Relaxed structures: ZnSnO3

In ZnSnO3, every Zn atom was replaced by Mg, Cd or Pb. Each began in the structure of ZnSnO3, and the atoms and the lattice relaxed within its symmetry.

PbSnO3 (R32), relaxed in PBEsol (VASP):
{"group": "R32", "cell": {"a": 5.889, "c": 14.842}, "sites": [["O", "9d", 0, 0.3741, 0], ["O", "9e", 0, 0.7439, 0.5], ["Pb", "6c", 0, 0, 0.1107], ["Sn", "6c", 0, 0, 0.3964]]}
